Relaxed structures: Hf6CuZn5

Films of Hf6CuZn5 with (001) faces were cut to different thicknesses. Each has the bulk's composition, and bare surfaces. Indices refer to the conventional cell of the ordered crystal (Immm). On the cubic axes of the simpler crystal in which Cu and Zn aren't told apart, (001) is of the type {110}. The in-plane lattice was held at the bulk's, and all atoms relaxed.

Hf6CuZn5 (Immm), relaxed in PBEsol:
{"group": "Immm", "cell": {"a": 4.594, "b": 6.496, "c": 13.784}, "sites": [["Cu", "2b", 0, 0.5, 0.5], ["Hf", "4g", 0, 0.2465, 0], ["Hf", "8l", 0, 0.2519, 0.3348], ["Zn", "2c", 0, 0, 0.5], ["Zn", "4i", 0, 0, 0.1675], ["Zn", "4j", 0, 0.5, 0.1667]]}

The (001) surface of Hf6CuZn5 (Immm), 6.9 Å film, relaxed in r2SCAN:
12
Lattice="6.5368 0 0 0 4.6278 0 0 0 17.6189" pbc="T T F"
Zn 3.268 2.314 6.431
Zn 0 2.314 6.455
Hf 1.658 0 6.555
Hf 4.878 0 6.555
Zn 0 0 8.809
Cu 3.268 0 8.809
Hf 1.661 2.314 8.809
Hf 4.875 2.314 8.809
Hf 1.658 0 11.064
Hf 4.878 0 11.064
Zn 0 2.314 11.164
Zn 3.268 2.314 11.188

The (001) surface of Hf6CuZn5 (Immm), 6.9 Å film, relaxed in PBEsol:
12
Lattice="6.4957 0 0 0 4.5936 0 0 0 17.6189" pbc="T T F"
Zn 3.248 2.297 6.436
Zn 0 2.297 6.458
Hf 1.648 0 6.606
Hf 4.847 0 6.606
Zn 0 0 8.809
Cu 3.248 0 8.809
Hf 1.648 2.297 8.809
Hf 4.848 2.297 8.809
Hf 1.648 0 11.013
Hf 4.847 0 11.013
Zn 0 2.297 11.161
Zn 3.248 2.297 11.183

The (001) surface of Hf6CuZn5 (Immm), 13.8 Å film, relaxed in r2SCAN:
24
Lattice="6.5368 0 0 0 4.6278 0 0 0 24.5105" pbc="T T F"
Zn 3.268 2.314 6.365
Hf 1.679 0 6.513
Hf 4.857 0 6.513
Zn 0 2.314 6.453
Zn 0 0 8.789
Hf 1.668 2.314 8.757
Hf 4.868 2.314 8.757
Cu 3.268 0 8.897
Hf 1.637 0 11.092
Hf 4.9 0 11.092
Zn 0 2.314 11.071
Zn 3.268 2.314 11.077
Zn 0 0 13.434
Zn 3.268 0 13.44
Hf 1.631 2.314 13.419
Hf 4.906 2.314 13.419
Cu 0 2.314 15.613
Zn 3.268 2.314 15.722
Hf 1.6 0 15.754
Hf 4.937 0 15.754
Hf 1.589 2.314 17.998
Hf 4.948 2.314 17.998
Zn 0 0 18.146
Zn 3.268 0 18.058

The (001) surface of Hf6CuZn5 (Immm), 13.8 Å film, relaxed in PBEsol:
24
Lattice="6.4957 0 0 0 4.5936 0 0 0 24.5105" pbc="T T F"
Zn 3.248 2.297 6.359
Zn 0 2.297 6.461
Hf 1.673 0 6.58
Hf 4.823 0 6.58
Zn 0 0 8.828
Hf 1.66 2.297 8.767
Hf 4.836 2.297 8.767
Cu 3.248 0 8.935
Hf 1.627 0 11.105
Hf 4.869 0 11.105
Zn 0 2.297 11.064
Zn 3.248 2.297 11.072
Zn 0 0 13.439
Zn 3.248 0 13.446
Hf 1.621 2.297 13.406
Hf 4.875 2.297 13.406
Cu 0 2.297 15.575
Hf 1.588 0 15.744
Hf 4.908 0 15.744
Zn 3.248 2.297 15.682
Hf 1.575 2.297 17.931
Hf 4.921 2.297 17.931
Zn 3.248 0 18.05
Zn 0 0 18.151

The (001) surface of Hf6CuZn5 (Immm), 20.7 Å film, relaxed in r2SCAN:
36
Lattice="6.5368 0 0 0 4.6278 0 0 0 31.4022" pbc="T T F"
Zn 0 2.314 6.432
Zn 3.268 2.314 6.354
Hf 1.676 0 6.488
Hf 4.861 0 6.488
Hf 1.667 2.314 8.742
Hf 4.87 2.314 8.742
Zn 0 0 8.764
Cu 3.268 0 8.866
Hf 1.638 0 11.065
Hf 4.899 0 11.065
Zn 0 2.314 11.059
Zn 3.268 2.314 11.069
Zn 0 0 13.393
Zn 3.268 0 13.394
Hf 1.622 2.314 13.407
Hf 4.915 2.314 13.407
Hf 1.612 0 15.701
Hf 4.925 0 15.701
Cu 0 2.314 15.701
Zn 3.268 2.314 15.701
Zn 0 0 18.009
Zn 3.268 0 18.009
Hf 1.622 2.314 17.995
Hf 4.915 2.314 17.995
Hf 1.638 0 20.337
Hf 4.899 0 20.337
Zn 0 2.314 20.344
Zn 3.268 2.314 20.333
Cu 3.268 0 22.536
Zn 0 0 22.638
Hf 1.667 2.314 22.66
Hf 4.87 2.314 22.66
Hf 1.676 0 24.914
Hf 4.861 0 24.914
Zn 0 2.314 24.971
Zn 3.268 2.314 25.048

The (001) surface of Hf6CuZn5 (Immm), 20.7 Å film, relaxed in PBEsol:
36
Lattice="6.4957 0 0 0 4.5936 0 0 0 31.4022" pbc="T T F"
Zn 3.248 2.297 6.382
Zn 0 2.297 6.464
Hf 1.667 0 6.58
Hf 4.829 0 6.58
Zn 0 0 8.826
Hf 1.657 2.297 8.78
Hf 4.838 2.297 8.78
Cu 3.248 0 8.922
Hf 1.628 0 11.098
Hf 4.868 0 11.098
Zn 0 2.297 11.081
Zn 3.248 2.297 11.093
Zn 0 0 13.41
Zn 3.248 0 13.413
Hf 1.612 2.297 13.418
Hf 4.883 2.297 13.418
Hf 1.602 0 15.701
Hf 4.894 0 15.701
Cu 0 2.297 15.701
Zn 3.248 2.297 15.701
Zn 0 0 17.992
Zn 3.248 0 17.989
Hf 1.612 2.297 17.984
Hf 4.883 2.297 17.984
Hf 1.628 0 20.304
Hf 4.868 0 20.304
Zn 0 2.297 20.321
Zn 3.248 2.297 20.309
Cu 3.248 0 22.48
Zn 0 0 22.576
Hf 1.657 2.297 22.622
Hf 4.838 2.297 22.622
Hf 1.667 0 24.822
Hf 4.829 0 24.822
Zn 0 2.297 24.938
Zn 3.248 2.297 25.02
